Orthorhombic TiV2WN2 from first principles

The starting structure is that of Ti2N (I4_1/amd), with 1/2 of the Ti replaced by V and 1/4 of the Ti replaced by W in one ordered arrangement.

The geometry is from r2SCAN (our DFT code, 500 eV cutoff) under symmetry constraints. Single-point runs followed with the hybrid HSE06 (our DFT code). Values from PBEsol (our DFT code) and the machine-learned potential PET-OMAD-S follow a separate relaxation.

Computing times, on virtual CPUs of a shared AMD EPYC server
Method | k-points | One run
r2SCAN (our DFT code) | 13×13×13 | 2 min on 1 CPU
r2SCAN (VASP) | 13×13×13 | not given
PBEsol (our DFT code) | 13×13×13 | 76 s on 1 CPU
SCAN+rVV10 (VASP) | 13×13×13 | not given
r2SCAN+SOC (our DFT code) | 13×13×13 | 84 s on 4 CPUs
HSE06 (our DFT code) | 12×12×12 | 72 s on 12 CPUs
HSE12 (our DFT code) | 12×12×12 | 80 s on 12 CPUs
PET-OMAD-S | n/a | under 1 s on 1 CPU
PBEsol+DMFT (w2dynamics) | 10×10×10 | not given
One run is the wall time to compute the 6-atom cell from scratch, at fixed geometry with those k-points, plus any analysis of its bands, orbitals and charges, which differs between methods. DMFT's k-points and times are for primitive cells, which can have fewer atoms, and one run covers its bands and all the iterations of its loop.

HSE06 tends to make a metal's bands too wide and its moments too large, so a GGA is often nearer to measurement. The density of states is a broadened average over interpolated bands, and can be 20% or more from the value at the Fermi level itself.

data_TiV2WN2
_symmetry_space_group_name_H-M 'Imm2'
_symmetry_Int_Tables_number 44
_cell_length_a 3.936
_cell_length_b 4.221
_cell_length_c 8.264
_cell_angle_alpha 90
_cell_angle_beta 90
_cell_angle_gamma 90
loop_
_atom_site_label
_atom_site_fract_x
_atom_site_fract_y
_atom_site_fract_z
N1 0 0.5 0.2448
N2 0 0 0.0048
Ti1 0 0 0.2538
V1 0 0 0.7665
V2 0 0.5 0.4841
W1 0.5 0 0.496

Formation energy (eV/atom): r2SCAN gives −0.886, PBEsol gives −0.930, PET-OMAD-S gives −0.961
Volume per atom (Å³): r2SCAN gives 11.44, PBEsol gives 11.25, PET-OMAD-S gives 11.29
Density of states at E_F (states/eV per atom): r2SCAN gives 0.72, HSE06 gives 0.47, PBEsol gives 0.82

It has no band gap in r2SCAN. It has none in HSE06 or HSE12 either. Dynamical mean-field theory (PBEsol+DMFT in w2dynamics; U = 4.6 eV and J = 0.57 eV on Ti d; U = 5.8 eV and J = 0.64 eV on V d; a static U of 6 eV on N p) describes the paramagnet at 600 K. Such results depend on U and J, and some true Mott insulators stay metals. The paramagnet is a Fermi liquid. It has a mass enhancement of 1.3 and no large unscreened d moment.

At 0 K, PET-OMAD-S finds it unstable, with imaginary vibration at the zone centre (down to 53i cm⁻¹).